Relaxed structures: Nb2VPt

In Nb2VPt, the spins of the V atoms were started parallel, alternating in sign from one plane of V to the next, or absent. The atoms, the lattice and the sizes of the moments relaxed in each state.

Nb2VPt (P42/mmc), spins ferromagnetic, relaxed in PBEsol (our DFT code):
{"group": "P4_2/mmc", "cell": {"a": 5.043, "c": 4.99}, "sites": [["Nb", "4j", 0, 0.2521, 0.5], ["Pt", "2c", 0, 0.5, 0], ["V", "2f", 0.5, 0.5, 0.25]]}

Nb2VPt (P42/mmc), spins ferromagnetic, relaxed in OFR2 (VASP) (doubtful):
{"group": "P4_2/mmc", "cell": {"a": 5.06, "c": 5.001}, "sites": [["Nb", "4j", 0, 0.251, 0.5], ["Pt", "2c", 0, 0.5, 0], ["V", "2f", 0.5, 0.5, 0.25]]}

Nb2VPt (P42/mmc), spins ferromagnetic, relaxed in HSE06 (our DFT code) (doubtful):
{"group": "P4_2/mmc", "cell": {"a": 5.073, "c": 5.035}, "sites": [["Nb", "4j", 0, 0.2506, 0.5], ["Pt", "2c", 0, 0.5, 0], ["V", "2f", 0.5, 0.5, 0.25]]}

Nb2VPt (P42/mmc), spins ferromagnetic, relaxed in HSEsol (our DFT code) (doubtful):
{"group": "P4_2/mmc", "cell": {"a": 5.037, "c": 4.993}, "sites": [["Nb", "4j", 0, 0.2507, 0.5], ["Pt", "2c", 0, 0.5, 0], ["V", "2f", 0.5, 0.5, 0.25]]}

Nb2VPt (P42/mmc), spins alternating (001) planes, relaxed in PBEsol (our DFT code):
{"group": "P4_2/mmc", "cell": {"a": 5.046, "c": 4.993}, "sites": [["Nb", "4j", 0, 0.2518, 0.5], ["Pt", "2c", 0, 0.5, 0], ["V", "2f", 0.5, 0.5, 0.25]]}

Nb2VPt (P42/mmc), spins alternating (001) planes, relaxed in HSE06 (our DFT code):
{"group": "P4_2/mmc", "cell": {"a": 5.082, "c": 5.077}, "sites": [["Nb", "4j", 0, 0.2499, 0.5], ["Pt", "2c", 0, 0.5, 0], ["V", "2f", 0.5, 0.5, 0.25]]}

Nb2VPt (P42/mmc), spins alternating (001) planes, relaxed in HSEsol (our DFT code):
{"group": "P4_2/mmc", "cell": {"a": 5.047, "c": 5.03}, "sites": [["Nb", "4j", 0, 0.2501, 0.5], ["Pt", "2c", 0, 0.5, 0], ["V", "2f", 0.5, 0.5, 0.25]]}

Nb2VPt (P42/mmc), spins alternating (100) planes, relaxed in PBEsol (our DFT code):
{"group": "P4_2/mmc", "cell": {"a": 5.038, "c": 5.0}, "sites": [["Nb", "4l", 0, 0.2525, 0], ["Pt", "2d", 0, 0.5, 0.5], ["V", "2f", 0.5, 0.5, 0.25]]}

Nb2VPt (started in P42/mmc), spins alternating (100) planes, relaxed in HSE06 (our DFT code) (doubtful):
{"group": "Pmmm", "cell": {"a": 5.037, "b": 5.068, "c": 5.073}, "sites": [["Nb", "2o", 0.5, 0.25, 0], ["Nb", "2q", 0, 0, 0.2503], ["Pt", "1d", 0.5, 0, 0.5], ["Pt", "1e", 0, 0.5, 0], ["V", "2l", 0.2498, 0.5, 0.5]]}

Nb2VPt (started in P42/mmc), spins alternating (100) planes, relaxed in HSEsol (our DFT code) (doubtful):
{"group": "Pmmm", "cell": {"a": 4.997, "b": 5.034, "c": 5.035}, "sites": [["Nb", "2o", 0.5, 0.2502, 0], ["Nb", "2q", 0, 0, 0.2504], ["Pt", "1d", 0.5, 0, 0.5], ["Pt", "1e", 0, 0.5, 0], ["V", "2l", 0.2505, 0.5, 0.5]]}

Nb2VPt (P42/mmc), spins alternating (110) planes, relaxed in PBEsol (our DFT code):
{"group": "P4_2/mmc", "cell": {"a": 5.044, "c": 4.991}, "sites": [["Nb", "4l", 0, 0.2522, 0], ["Pt", "2d", 0, 0.5, 0.5], ["V", "2f", 0.5, 0.5, 0.25]]}

Nb2VPt (P42/mmc), no spin, relaxed in PBEsol (our DFT code):
{"group": "P4_2/mmc", "cell": {"a": 5.042, "c": 4.99}, "sites": [["Nb", "4j", 0, 0.2521, 0.5], ["Pt", "2c", 0, 0.5, 0], ["V", "2f", 0.5, 0.5, 0.25]]}

Nb2VPt (P42/mmc), no spin, relaxed in OFR2 (VASP):
{"group": "P4_2/mmc", "cell": {"a": 5.05, "c": 5.001}, "sites": [["Nb", "4j", 0, 0.2521, 0.5], ["Pt", "2c", 0, 0.5, 0], ["V", "2f", 0.5, 0.5, 0.25]]}

Nb2VPt (P42/mmc), no spin, relaxed in HSE06 (our DFT code):
{"group": "P4_2/mmc", "cell": {"a": 5.062, "c": 5.003}, "sites": [["Nb", "4j", 0, 0.2528, 0.5], ["Pt", "2c", 0, 0.5, 0], ["V", "2f", 0.5, 0.5, 0.25]]}

Nb2VPt (P42/mmc), no spin, relaxed in HSEsol (our DFT code):
{"group": "P4_2/mmc", "cell": {"a": 5.027, "c": 4.968}, "sites": [["Nb", "4j", 0, 0.253, 0.5], ["Pt", "2c", 0, 0.5, 0], ["V", "2f", 0.5, 0.5, 0.25]]}
